Relaxed structures: Cu2ZnGeS4

In Cu2ZnGeS4, one Zn atom in 4 was replaced by Si, P or Co. All runs used one cell of 32 atoms, in which the atoms and the lattice relaxed.

Si substituting for Zn in Cu2ZnGeS4 (I-42m), 1 in 4, spin-polarized, relaxed in r2SCAN:
{"group": "I-4m2", "cell": {"a": 7.554, "c": 21.036}, "sites": [["Cu", "16j", 0.2427, 0.2493, 0.1256], ["Ge", "4e", 0, 0, 0.2548], ["Ge", "4f", 0, 0.5, 0.0011], ["S", "8i", 0, 0.2246, 0.9378], ["S", "8i", 0, 0.2399, 0.1898], ["S", "8i", 0, 0.2499, 0.6832], ["S", "8i", 0, 0.2531, 0.4343], ["Si", "2a", 0, 0, 0], ["Zn", "2b", 0, 0, 0.5], ["Zn", "2c", 0, 0.5, 0.25], ["Zn", "2d", 0, 0.5, 0.75]]}

Si substituting for Zn in Cu2ZnGeS4 (I-42m), 1 in 4, spin-polarized, relaxed in PBEsol:
{"group": "I-4m2", "cell": {"a": 7.519, "c": 20.812}, "sites": [["Cu", "16j", 0.2429, 0.2488, 0.1254], ["Ge", "4e", 0, 0, 0.255], ["Ge", "4f", 0, 0.5, 0.0013], ["S", "8i", 0, 0.2266, 0.9369], ["S", "8i", 0, 0.2415, 0.1888], ["S", "8i", 0, 0.2509, 0.4335], ["S", "8i", 0, 0.2522, 0.6822], ["Si", "2a", 0, 0, 0], ["Zn", "2b", 0, 0, 0.5], ["Zn", "2c", 0, 0.5, 0.25], ["Zn", "2d", 0, 0.5, 0.75]]}

Si substituting for Zn in Cu2ZnGeS4 (I-42m), 1 in 4, spin-polarized, relaxed in r2SCAN+rVV10:
{"group": "I-4m2", "cell": {"a": 7.531, "c": 20.903}, "sites": [["Cu", "16j", 0.2426, 0.2491, 0.1255], ["Ge", "4e", 0, 0, 0.255], ["Ge", "4f", 0, 0.5, 0.0007], ["S", "8i", 0, 0.2252, 0.9376], ["S", "8i", 0, 0.2401, 0.1898], ["S", "8i", 0, 0.2504, 0.6829], ["S", "8i", 0, 0.2532, 0.4343], ["Si", "2a", 0, 0, 0], ["Zn", "2b", 0, 0, 0.5], ["Zn", "2c", 0, 0.5, 0.25], ["Zn", "2d", 0, 0.5, 0.75]]}

P substituting for Zn in Cu2ZnGeS4 (I-42m), 1 in 4, relaxed in r2SCAN:
32
Lattice="5.3395 -5.3395 -0.1531 5.3225 5.3225 0 -0.1562 5.4787 10.6882" pbc="T T T"
Ge 2.686 2.628 0.041
P 5.317 5.32 0.204
S 3.847 -1.271 1.255
S 6.585 1.467 1.255
S 1.037 1.4 1.464
S 3.914 4.277 1.464
Cu 5.149 -2.558 2.627
Cu 2.525 0.072 2.585
Cu 7.872 0.165 2.627
Cu 5.242 2.789 2.585
S 3.913 1.401 3.842
S 6.505 -1.191 3.861
S 6.575 4.062 3.941
S 9.275 1.361 3.962
Ge 5.21 0.104 5.209
Zn 2.577 2.737 5.295
Zn 7.917 2.72 5.323
Ge 5.303 5.333 5.305
S 6.489 1.357 6.599
S 3.994 4.07 6.628
S 9.279 4.148 6.599
S 6.567 6.643 6.628
Cu 2.653 5.44 7.898
Cu 5.196 7.984 7.898
Cu 5.238 2.675 8.001
Cu 7.962 5.398 8.001
S 1.566 3.748 8.897
S 6.543 4.094 9.24
S 3.818 6.818 9.229
S 3.913 1.401 9.444
Zn 5.167 5.469 10.56
Ge 7.812 8.147 10.608

P substituting for Zn in Cu2ZnGeS4 (I-42m), 1 in 4, relaxed in PBEsol:
32
Lattice="5.3109 -5.3109 -0.1426 5.2993 5.2993 0 -0.144 5.4433 10.5612" pbc="T T T"
Ge 7.937 2.653 -0.068
Ge 2.668 2.623 0.047
P 5.317 5.273 0.175
S 3.843 -1.257 1.269
S 6.548 1.448 1.269
S 1.044 1.392 1.449
S 3.899 4.247 1.449
Cu 5.132 -2.55 2.603
Cu 2.515 0.074 2.552
Cu 7.841 0.159 2.603
Cu 5.217 2.776 2.552
S 6.491 -1.201 3.804
S 3.885 1.406 3.777
S 9.232 1.358 3.906
S 6.56 4.03 3.871
Ge 5.188 0.103 5.149
Zn 2.571 2.72 5.241
Zn 7.885 2.705 5.261
Ge 5.29 5.3 5.252
S 6.468 1.365 6.546
S 9.225 4.122 6.546
S 3.965 4.04 6.583
S 6.55 6.625 6.583
Cu 2.637 5.42 7.806
Cu 5.17 7.953 7.806
Cu 5.213 2.661 7.917
Cu 7.929 5.377 7.917
S 1.552 3.739 8.783
S 6.51 4.081 9.119
S 3.816 6.775 9.118
S 3.908 1.383 9.302
Zn 5.155 5.435 10.448

P substituting for Zn in Cu2ZnGeS4 (I-42m), 1 in 4, relaxed in r2SCAN+rVV10:
32
Lattice="5.315 -5.315 -0.1507 5.3063 5.3063 0 -0.1497 5.456 10.6304" pbc="T T T"
Ge 2.675 2.623 0.051
P 5.312 5.292 0.196
S 3.832 -1.261 1.252
S 6.559 1.466 1.252
S 1.04 1.4 1.45
S 3.898 4.258 1.45
Cu 5.129 -2.543 2.614
Cu 2.516 0.077 2.57
Cu 7.841 0.169 2.614
Cu 5.221 2.782 2.57
S 6.482 -1.185 3.839
S 3.895 1.403 3.819
S 9.242 1.362 3.938
S 6.558 4.046 3.912
Ge 5.19 0.108 5.181
Zn 2.569 2.729 5.273
Zn 7.892 2.713 5.295
Ge 5.292 5.313 5.276
S 6.465 1.361 6.566
S 3.982 4.057 6.597
S 9.243 4.14 6.566
S 6.547 6.622 6.597
Cu 2.647 5.43 7.857
Cu 5.174 7.957 7.857
Cu 5.217 2.664 7.965
Cu 7.94 5.387 7.965
S 1.568 3.73 8.838
S 6.522 4.083 9.191
S 3.806 6.798 9.189
S 3.906 1.392 9.388
Zn 5.156 5.449 10.508
Ge 7.792 8.119 10.552

P substituting for Zn in Cu2ZnGeS4 (I-42m), 1 in 4, relaxed in HSE06:
32
Lattice="5.3658 -5.3658 -0.1207 5.3669 5.3669 0 -0.1152 5.4821 10.7006" pbc="T T T"
Ge 8.004 -2.646 -0.044
Ge 8.046 2.679 -0.044
P 5.375 5.35 0.138
S 3.88 -1.314 1.269
S 6.672 1.478 1.269
S 1.109 1.392 1.365
S 3.966 4.25 1.365
Cu 5.227 -2.603 2.635
Cu 2.559 0.065 2.605
Cu 7.961 0.131 2.635
Cu 5.293 2.8 2.605
S 6.563 -1.205 3.907
S 3.974 1.385 3.905
S 9.377 1.348 3.981
S 6.614 4.111 3.97
Ge 5.272 0.086 5.235
Zn 2.61 2.748 5.347
Zn 7.992 2.734 5.317
Ge 5.35 5.375 5.326
S 6.545 1.35 6.595
S 4.043 4.13 6.645
S 9.375 4.18 6.595
S 6.595 6.682 6.645
Cu 5.298 2.696 8.013
Cu 8.029 5.427 8.013
Cu 2.663 5.505 7.984
Cu 5.22 8.062 7.984
S 1.699 3.659 8.896
S 6.606 4.119 9.288
S 3.804 6.921 9.356
S 3.989 1.369 9.523
Zn 5.213 5.512 10.615

Co substituting for Zn in Cu2ZnGeS4 (I-42m), 1 in 4, spin-polarized, relaxed in r2SCAN:
{"group": "I-4m2", "cell": {"a": 7.457, "c": 21.196}, "sites": [["Co", "2a", 0, 0, 0], ["Cu", "16j", 0.2479, 0.2495, 0.8757], ["Ge", "4e", 0, 0, 0.2506], ["Ge", "4f", 0, 0.5, 0.5005], ["S", "8i", 0, 0.2417, 0.1868], ["S", "8i", 0, 0.2432, 0.6858], ["S", "8i", 0, 0.2524, 0.9377], ["S", "8i", 0, 0.2582, 0.4365], ["Zn", "2b", 0, 0, 0.5], ["Zn", "2c", 0, 0.5, 0.25], ["Zn", "2d", 0, 0.5, 0.75]]}

Co substituting for Zn in Cu2ZnGeS4 (I-42m), 1 in 4, spin-polarized, relaxed in PBEsol:
{"group": "I-4m2", "cell": {"a": 7.411, "c": 20.968}, "sites": [["Co", "2a", 0, 0, 0], ["Cu", "16j", 0.2467, 0.249, 0.8761], ["Ge", "4e", 0, 0, 0.2512], ["Ge", "4f", 0, 0.5, 0.5013], ["S", "8i", 0, 0.2431, 0.186], ["S", "8i", 0, 0.2447, 0.9379], ["S", "8i", 0, 0.246, 0.6843], ["S", "8i", 0, 0.2568, 0.4357], ["Zn", "2b", 0, 0, 0.5], ["Zn", "2c", 0, 0.5, 0.25], ["Zn", "2d", 0, 0.5, 0.75]]}

Co substituting for Zn in Cu2ZnGeS4 (I-42m), 1 in 4, spin-polarized, relaxed in r2SCAN+rVV10:
{"group": "I-4m2", "cell": {"a": 7.428, "c": 21.106}, "sites": [["Co", "2a", 0, 0, 0], ["Cu", "16j", 0.2479, 0.2495, 0.8757], ["Ge", "4e", 0, 0, 0.2506], ["Ge", "4f", 0, 0.5, 0.5006], ["S", "8i", 0, 0.242, 0.1867], ["S", "8i", 0, 0.2435, 0.6857], ["S", "8i", 0, 0.2519, 0.9376], ["S", "8i", 0, 0.2579, 0.4364], ["Zn", "2b", 0, 0, 0.5], ["Zn", "2c", 0, 0.5, 0.25], ["Zn", "2d", 0, 0.5, 0.75]]}

Co substituting for Zn in Cu2ZnGeS4 (I-42m), 1 in 4, spin-polarized, relaxed in HSE06:
{"group": "I-4m2", "cell": {"a": 7.501, "c": 21.442}, "sites": [["Co", "2a", 0, 0, 0], ["Cu", "16j", 0.249, 0.2496, 0.8753], ["Ge", "4e", 0, 0, 0.2503], ["Ge", "4f", 0, 0.5, 0.5002], ["S", "8i", 0, 0.2396, 0.1878], ["S", "8i", 0, 0.2404, 0.6873], ["S", "8i", 0, 0.2579, 0.9383], ["S", "8i", 0, 0.2604, 0.4376], ["Zn", "2b", 0, 0, 0.5], ["Zn", "2c", 0, 0.5, 0.25], ["Zn", "2d", 0, 0.5, 0.75]]}
